Relaxed structures: BP

In BP, one B atom in 36 was replaced by Zn, Sn or Hg. All runs used one cell of 72 atoms, in which the atoms and the lattice relaxed.

Zn substituting for B in BP (P63mc), 1 in 36, relaxed in r2SCAN:
{"group": "P3m1", "cell": {"a": 9.616, "c": 10.658}, "sites": [["B", "1a", 0, 0, 0.5021], ["B", "1b", "1/3", "2/3", 0.0004], ["B", "1b", "1/3", "2/3", 0.5002], ["B", "1c", "2/3", "1/3", 0.4994], ["B", "1c", "2/3", "1/3", 0.9994], ["B", "3d", 0.1109, 0.5554, 0.7505], ["B", "3d", 0.111, 0.5555, 0.25], ["B", "3d", 0.1121, 0.2242, 0.2558], ["B", "3d", 0.1135, 0.2271, 0.7465], ["B", "3d", 0.4443, 0.2222, 0.75], ["B", "3d", 0.4445, 0.2222, 0.2491], ["B", "6e", 0.0007, 0.3359, 0.0001], ["B", "6e", 0.3349, 0.0006, 0.5002], ["P", "1a", 0, 0, 0.2057], ["P", "1a", 0, 0, 0.6882], ["P", "1b", "1/3", "2/3", 0.187], ["P", "1b", "1/3", "2/3", 0.6873], ["P", "1c", "2/3", "1/3", 0.1861], ["P", "1c", "2/3", "1/3", 0.6867], ["P", "3d", 0.1104, 0.5552, 0.9373], ["P", "3d", 0.1112, 0.5556, 0.4366], ["P", "3d", 0.1123, 0.2245, 0.4403], ["P", "3d", 0.1222, 0.2444, 0.9285], ["P", "3d", 0.4439, 0.2219, 0.9367], ["P", "3d", 0.4446, 0.2223, 0.4361], ["P", "6e", 0.0006, 0.3329, 0.1872], ["P", "6e", 0.3351, 0.0006, 0.6855], ["Zn", "1a", 0, 0, 0.0028]]}

Zn substituting for B in BP (P63mc), 1 in 36, relaxed in PBEsol:
{"group": "P3m1", "cell": {"a": 9.578, "c": 10.616}, "sites": [["B", "1a", 0, 0, 0.5019], ["B", "1b", "1/3", "2/3", 0.0005], ["B", "1b", "1/3", "2/3", 0.5003], ["B", "1c", "2/3", "1/3", 0.4995], ["B", "1c", "2/3", "1/3", 0.9994], ["B", "3d", 0.1109, 0.5555, 0.7507], ["B", "3d", 0.111, 0.5555, 0.2499], ["B", "3d", 0.1123, 0.2245, 0.2559], ["B", "3d", 0.1134, 0.2269, 0.7461], ["B", "3d", 0.4443, 0.2222, 0.7501], ["B", "3d", 0.4445, 0.2222, 0.2492], ["B", "6e", 0.0005, 0.3358, 0.0003], ["B", "6e", 0.3351, 0.0007, 0.5002], ["P", "1a", 0, 0, 0.2063], ["P", "1a", 0, 0, 0.6881], ["P", "1b", "1/3", "2/3", 0.187], ["P", "1b", "1/3", "2/3", 0.6873], ["P", "1c", "2/3", "1/3", 0.186], ["P", "1c", "2/3", "1/3", 0.6867], ["P", "3d", 0.1104, 0.5552, 0.9374], ["P", "3d", 0.1113, 0.5556, 0.4365], ["P", "3d", 0.1123, 0.2246, 0.4405], ["P", "3d", 0.1225, 0.245, 0.9281], ["P", "3d", 0.4439, 0.2219, 0.9367], ["P", "3d", 0.4446, 0.2223, 0.436], ["P", "6e", 0.0006, 0.3329, 0.1872], ["P", "6e", 0.3352, 0.0006, 0.6855], ["Zn", "1a", 0, 0, 0.0028]]}

Zn substituting for B in BP (P63mc), 1 in 36, relaxed in r2SCAN+D3(BJ):
{"group": "P3m1", "cell": {"a": 9.575, "c": 10.615}, "sites": [["B", "1a", 0, 0, 0.5021], ["B", "1b", "1/3", "2/3", 0.0005], ["B", "1b", "1/3", "2/3", 0.5003], ["B", "1c", "2/3", "1/3", 0.4994], ["B", "1c", "2/3", "1/3", 0.9994], ["B", "3d", 0.1109, 0.5554, 0.7506], ["B", "3d", 0.111, 0.5555, 0.25], ["B", "3d", 0.1122, 0.2243, 0.2559], ["B", "3d", 0.1135, 0.227, 0.7464], ["B", "3d", 0.4443, 0.2221, 0.75], ["B", "3d", 0.4445, 0.2222, 0.2492], ["B", "6e", 0.0006, 0.3359, 0.0002], ["B", "6e", 0.335, 0.0007, 0.5002], ["P", "1a", 0, 0, 0.2058], ["P", "1a", 0, 0, 0.6882], ["P", "1b", "1/3", "2/3", 0.187], ["P", "1b", "1/3", "2/3", 0.6873], ["P", "1c", "2/3", "1/3", 0.1861], ["P", "1c", "2/3", "1/3", 0.6867], ["P", "3d", 0.1104, 0.5552, 0.9373], ["P", "3d", 0.1112, 0.5556, 0.4365], ["P", "3d", 0.1123, 0.2245, 0.4403], ["P", "3d", 0.1222, 0.2444, 0.9284], ["P", "3d", 0.4439, 0.2219, 0.9367], ["P", "3d", 0.4446, 0.2223, 0.436], ["P", "6e", 0.0006, 0.3329, 0.1871], ["P", "6e", 0.3351, 0.0006, 0.6855], ["Zn", "1a", 0, 0, 0.0029]]}

Zn substituting for B in BP (P63mc), 1 in 36, relaxed in HSE06:
{"group": "P3m1", "cell": {"a": 9.59, "c": 10.628}, "sites": [["B", "1a", 0, 0, 0.5019], ["B", "1b", "1/3", "2/3", 0.0005], ["B", "1b", "1/3", "2/3", 0.5001], ["B", "1c", "2/3", "1/3", 0.4993], ["B", "1c", "2/3", "1/3", 0.9994], ["B", "3d", 0.1109, 0.5554, 0.7506], ["B", "3d", 0.111, 0.5555, 0.2499], ["B", "3d", 0.1122, 0.2245, 0.2561], ["B", "3d", 0.1136, 0.2271, 0.746], ["B", "3d", 0.4443, 0.2222, 0.75], ["B", "3d", 0.4445, 0.2222, 0.2491], ["B", "6e", 0.0005, 0.3359, 0.0003], ["B", "6e", 0.3351, 0.0007, 0.5001], ["P", "1a", 0, 0, 0.207], ["P", "1a", 0, 0, 0.6883], ["P", "1b", "1/3", "2/3", 0.1871], ["P", "1b", "1/3", "2/3", 0.6873], ["P", "1c", "2/3", "1/3", 0.1861], ["P", "1c", "2/3", "1/3", 0.6867], ["P", "3d", 0.1104, 0.5552, 0.9373], ["P", "3d", 0.1112, 0.5556, 0.4366], ["P", "3d", 0.1123, 0.2246, 0.4406], ["P", "3d", 0.123, 0.2459, 0.9278], ["P", "3d", 0.4439, 0.222, 0.9367], ["P", "3d", 0.4446, 0.2223, 0.4361], ["P", "6e", 0.0007, 0.3329, 0.1873], ["P", "6e", 0.3352, 0.0006, 0.6854], ["Zn", "1a", 0, 0, 0.0031]]}

Sn substituting for B in BP (P63mc), 1 in 36, relaxed in r2SCAN:
{"group": "P3m1", "cell": {"a": 9.664, "c": 10.66}, "sites": [["B", "1a", 0, 0, 0.5016], ["B", "1b", "1/3", "2/3", 0.0003], ["B", "1b", "1/3", "2/3", 0.5004], ["B", "1c", "2/3", "1/3", 0.4992], ["B", "1c", "2/3", "1/3", 0.9992], ["B", "3d", 0.1109, 0.5554, 0.7502], ["B", "3d", 0.1117, 0.5559, 0.2502], ["B", "3d", 0.1138, 0.2275, 0.2571], ["B", "3d", 0.1141, 0.2282, 0.7432], ["B", "3d", 0.4443, 0.2221, 0.7493], ["B", "3d", 0.4448, 0.2224, 0.2491], ["B", "6e", 0.3357, 0.0008, 0.4998], ["B", "6e", 0.3386, 0.0002, 0.0003], ["P", "1a", 0, 0, 0.2205], ["P", "1a", 0, 0, 0.6887], ["P", "1b", "1/3", "2/3", 0.1872], ["P", "1b", "1/3", "2/3", 0.6879], ["P", "1c", "2/3", "1/3", 0.1861], ["P", "1c", "2/3", "1/3", 0.6866], ["P", "3d", 0.11, 0.555, 0.9378], ["P", "3d", 0.1116, 0.5558, 0.4368], ["P", "3d", 0.1129, 0.2259, 0.4421], ["P", "3d", 0.1306, 0.2612, 0.9249], ["P", "3d", 0.4443, 0.2222, 0.9363], ["P", "3d", 0.4448, 0.2224, 0.4362], ["P", "6e", 0.0003, 0.3337, 0.1878], ["P", "6e", 0.3361, 0.001, 0.6849], ["Sn", "1a", 0, 0, 0.0014]]}

Sn substituting for B in BP (P63mc), 1 in 36, relaxed in PBEsol:
{"group": "P3m1", "cell": {"a": 9.626, "c": 10.615}, "sites": [["B", "1a", 0, 0, 0.5013], ["B", "1b", "1/3", "2/3", 0.0003], ["B", "1b", "1/3", "2/3", 0.5005], ["B", "1c", "2/3", "1/3", 0.4992], ["B", "1c", "2/3", "1/3", 0.9992], ["B", "3d", 0.111, 0.5555, 0.7504], ["B", "3d", 0.1117, 0.5559, 0.2501], ["B", "3d", 0.1139, 0.2279, 0.7427], ["B", "3d", 0.1139, 0.2279, 0.2572], ["B", "3d", 0.4443, 0.2221, 0.7494], ["B", "3d", 0.4448, 0.2224, 0.2491], ["B", "6e", 0.3359, 0.001, 0.4998], ["B", "6e", 0.3387, 0.0006, 0.0005], ["P", "1a", 0, 0, 0.222], ["P", "1a", 0, 0, 0.6886], ["P", "1b", "1/3", "2/3", 0.1871], ["P", "1b", "1/3", "2/3", 0.688], ["P", "1c", "2/3", "1/3", 0.186], ["P", "1c", "2/3", "1/3", 0.6867], ["P", "3d", 0.11, 0.555, 0.9379], ["P", "3d", 0.1117, 0.5558, 0.4367], ["P", "3d", 0.113, 0.226, 0.4423], ["P", "3d", 0.1313, 0.2625, 0.9242], ["P", "3d", 0.4443, 0.2222, 0.9363], ["P", "3d", 0.4448, 0.2224, 0.4362], ["P", "6e", 0.0003, 0.3336, 0.1878], ["P", "6e", 0.3363, 0.0011, 0.6849], ["Sn", "1a", 0, 0, 0.0016]]}

Sn substituting for B in BP (P63mc), 1 in 36, relaxed in r2SCAN+D3(BJ):
{"group": "P3m1", "cell": {"a": 9.623, "c": 10.617}, "sites": [["B", "1a", 0, 0, 0.5016], ["B", "1b", "1/3", "2/3", 0.0003], ["B", "1b", "1/3", "2/3", 0.5004], ["B", "1c", "2/3", "1/3", 0.4992], ["B", "1c", "2/3", "1/3", 0.9992], ["B", "3d", 0.1109, 0.5554, 0.7503], ["B", "3d", 0.1117, 0.5559, 0.2502], ["B", "3d", 0.1138, 0.2276, 0.2572], ["B", "3d", 0.114, 0.2281, 0.7431], ["B", "3d", 0.4443, 0.2221, 0.7494], ["B", "3d", 0.4448, 0.2224, 0.2491], ["B", "6e", 0.3357, 0.0009, 0.4998], ["B", "6e", 0.3387, 0.0004, 0.0003], ["P", "1a", 0, 0, 0.2208], ["P", "1a", 0, 0, 0.6887], ["P", "1b", "1/3", "2/3", 0.1871], ["P", "1b", "1/3", "2/3", 0.6879], ["P", "1c", "2/3", "1/3", 0.186], ["P", "1c", "2/3", "1/3", 0.6866], ["P", "3d", 0.11, 0.555, 0.9378], ["P", "3d", 0.1116, 0.5558, 0.4368], ["P", "3d", 0.1129, 0.2259, 0.4421], ["P", "3d", 0.1307, 0.2615, 0.9247], ["P", "3d", 0.4443, 0.2222, 0.9363], ["P", "3d", 0.4448, 0.2224, 0.4362], ["P", "6e", 0.0003, 0.3337, 0.1878], ["P", "6e", 0.3361, 0.001, 0.6849], ["Sn", "1a", 0, 0, 0.0014]]}

Sn substituting for B in BP (P63mc), 1 in 36, relaxed in HSE06:
{"group": "P3m1", "cell": {"a": 9.638, "c": 10.623}, "sites": [["B", "1a", 0, 0, 0.5014], ["B", "1b", "1/3", "2/3", 0.0003], ["B", "1b", "1/3", "2/3", 0.5004], ["B", "1c", "2/3", "1/3", 0.4991], ["B", "1c", "2/3", "1/3", 0.9991], ["B", "3d", 0.1111, 0.5555, 0.7503], ["B", "3d", 0.1118, 0.5559, 0.2501], ["B", "3d", 0.1139, 0.2277, 0.2571], ["B", "3d", 0.1141, 0.2282, 0.7429], ["B", "3d", 0.4443, 0.2221, 0.7493], ["B", "3d", 0.4448, 0.2224, 0.249], ["B", "6e", 0.3358, 0.0009, 0.4998], ["B", "6e", 0.3387, 0.0004, 0.0003], ["P", "1a", 0, 0, 0.2209], ["P", "1a", 0, 0, 0.6887], ["P", "1b", "1/3", "2/3", 0.1873], ["P", "1b", "1/3", "2/3", 0.688], ["P", "1c", "2/3", "1/3", 0.1861], ["P", "1c", "2/3", "1/3", 0.6867], ["P", "3d", 0.1103, 0.5551, 0.9379], ["P", "3d", 0.1117, 0.5558, 0.4368], ["P", "3d", 0.113, 0.226, 0.4422], ["P", "3d", 0.1308, 0.2617, 0.9247], ["P", "3d", 0.4443, 0.2221, 0.9364], ["P", "3d", 0.4448, 0.2224, 0.4363], ["P", "6e", 0.0003, 0.3336, 0.1879], ["P", "6e", 0.3362, 0.001, 0.685], ["Sn", "1a", 0, 0, 0.0013]]}

Hg substituting for B in BP (P63mc), 1 in 36, relaxed in r2SCAN:
{"group": "P3m1", "cell": {"a": 9.641, "c": 10.698}, "sites": [["B", "1a", 0, 0, 0.5027], ["B", "1b", "1/3", "2/3", 0.0006], ["B", "1b", "1/3", "2/3", 0.5001], ["B", "1c", "2/3", "1/3", 0.499], ["B", "1c", "2/3", "1/3", 0.999], ["B", "3d", 0.1107, 0.5553, 0.7504], ["B", "3d", 0.111, 0.5555, 0.2498], ["B", "3d", 0.113, 0.226, 0.2586], ["B", "3d", 0.1144, 0.2287, 0.7441], ["B", "3d", 0.4443, 0.2221, 0.7497], ["B", "3d", 0.4445, 0.2223, 0.2487], ["B", "6e", 0.0006, 0.3367, 0], ["B", "6e", 0.3358, 0.0009, 0.5002], ["Hg", "1a", 0, 0, 0.0063], ["P", "1a", 0, 0, 0.2191], ["P", "1a", 0, 0, 0.6884], ["P", "1b", "1/3", "2/3", 0.1871], ["P", "1b", "1/3", "2/3", 0.6874], ["P", "1c", "2/3", "1/3", 0.1857], ["P", "1c", "2/3", "1/3", 0.6865], ["P", "3d", 0.11, 0.555, 0.9376], ["P", "3d", 0.1113, 0.5556, 0.4364], ["P", "3d", 0.113, 0.226, 0.4422], ["P", "3d", 0.129, 0.258, 0.9235], ["P", "3d", 0.4438, 0.2219, 0.9364], ["P", "3d", 0.4447, 0.2223, 0.4357], ["P", "6e", 0.0008, 0.3329, 0.1874], ["P", "6e", 0.336, 0.0009, 0.6847]]}

Hg substituting for B in BP (P63mc), 1 in 36, relaxed in PBEsol:
{"group": "P3m1", "cell": {"a": 9.602, "c": 10.653}, "sites": [["B", "1a", 0, 0, 0.5023], ["B", "1b", "1/3", "2/3", 0.0007], ["B", "1b", "1/3", "2/3", 0.5003], ["B", "1c", "2/3", "1/3", 0.4991], ["B", "1c", "2/3", "1/3", 0.9991], ["B", "3d", 0.1108, 0.5554, 0.7507], ["B", "3d", 0.111, 0.5555, 0.2498], ["B", "3d", 0.1132, 0.2264, 0.2586], ["B", "3d", 0.1142, 0.2283, 0.7435], ["B", "3d", 0.4443, 0.2222, 0.7499], ["B", "3d", 0.4446, 0.2223, 0.2487], ["B", "6e", 0.0003, 0.3364, 0.0003], ["B", "6e", 0.336, 0.0011, 0.5001], ["Hg", "1a", 0, 0, 0.006], ["P", "1a", 0, 0, 0.2197], ["P", "1a", 0, 0, 0.6882], ["P", "1b", "1/3", "2/3", 0.1871], ["P", "1b", "1/3", "2/3", 0.6875], ["P", "1c", "2/3", "1/3", 0.1857], ["P", "1c", "2/3", "1/3", 0.6865], ["P", "3d", 0.11, 0.555, 0.9377], ["P", "3d", 0.1113, 0.5557, 0.4363], ["P", "3d", 0.113, 0.226, 0.4424], ["P", "3d", 0.1294, 0.2589, 0.923], ["P", "3d", 0.4438, 0.2219, 0.9364], ["P", "3d", 0.4447, 0.2224, 0.4356], ["P", "6e", 0.0008, 0.3328, 0.1874], ["P", "6e", 0.3362, 0.001, 0.6847]]}

Hg substituting for B in BP (P63mc), 1 in 36, relaxed in r2SCAN+D3(BJ):
{"group": "P3m1", "cell": {"a": 9.6, "c": 10.655}, "sites": [["B", "1a", 0, 0, 0.5027], ["B", "1b", "1/3", "2/3", 0.0006], ["B", "1b", "1/3", "2/3", 0.5002], ["B", "1c", "2/3", "1/3", 0.499], ["B", "1c", "2/3", "1/3", 0.999], ["B", "3d", 0.1107, 0.5553, 0.7505], ["B", "3d", 0.111, 0.5555, 0.2498], ["B", "3d", 0.1131, 0.2262, 0.2587], ["B", "3d", 0.1143, 0.2286, 0.7439], ["B", "3d", 0.4443, 0.2221, 0.7498], ["B", "3d", 0.4446, 0.2223, 0.2487], ["B", "6e", 0.0005, 0.3366, 0.0001], ["B", "6e", 0.3359, 0.001, 0.5002], ["Hg", "1a", 0, 0, 0.0063], ["P", "1a", 0, 0, 0.2193], ["P", "1a", 0, 0, 0.6884], ["P", "1b", "1/3", "2/3", 0.187], ["P", "1b", "1/3", "2/3", 0.6874], ["P", "1c", "2/3", "1/3", 0.1857], ["P", "1c", "2/3", "1/3", 0.6865], ["P", "3d", 0.11, 0.555, 0.9376], ["P", "3d", 0.1113, 0.5556, 0.4364], ["P", "3d", 0.113, 0.226, 0.4423], ["P", "3d", 0.1291, 0.2582, 0.9233], ["P", "3d", 0.4438, 0.2219, 0.9364], ["P", "3d", 0.4447, 0.2223, 0.4357], ["P", "6e", 0.0008, 0.3329, 0.1874], ["P", "6e", 0.3361, 0.0009, 0.6847]]}

Hg substituting for B in BP (P63mc), 1 in 36, relaxed in HSE06:
{"group": "P3m1", "cell": {"a": 9.614, "c": 10.664}, "sites": [["B", "1a", 0, 0, 0.5024], ["B", "1b", "1/3", "2/3", 0.0006], ["B", "1b", "1/3", "2/3", 0.5001], ["B", "1c", "2/3", "1/3", 0.499], ["B", "1c", "2/3", "1/3", 0.999], ["B", "3d", 0.1108, 0.5554, 0.7505], ["B", "3d", 0.111, 0.5555, 0.2497], ["B", "3d", 0.1131, 0.2262, 0.2587], ["B", "3d", 0.1143, 0.2286, 0.7436], ["B", "3d", 0.4443, 0.2221, 0.7497], ["B", "3d", 0.4445, 0.2223, 0.2487], ["B", "6e", 0.0004, 0.3366, 0.0002], ["B", "6e", 0.3359, 0.0009, 0.5001], ["Hg", "1a", 0, 0, 0.0061], ["P", "1a", 0, 0, 0.2195], ["P", "1a", 0, 0, 0.6885], ["P", "1b", "1/3", "2/3", 0.1871], ["P", "1b", "1/3", "2/3", 0.6874], ["P", "1c", "2/3", "1/3", 0.1858], ["P", "1c", "2/3", "1/3", 0.6865], ["P", "3d", 0.1101, 0.5551, 0.9376], ["P", "3d", 0.1113, 0.5556, 0.4364], ["P", "3d", 0.113, 0.226, 0.4425], ["P", "3d", 0.1293, 0.2586, 0.9232], ["P", "3d", 0.4438, 0.2219, 0.9364], ["P", "3d", 0.4447, 0.2223, 0.4357], ["P", "6e", 0.0009, 0.3328, 0.1875], ["P", "6e", 0.3361, 0.0009, 0.6848]]}
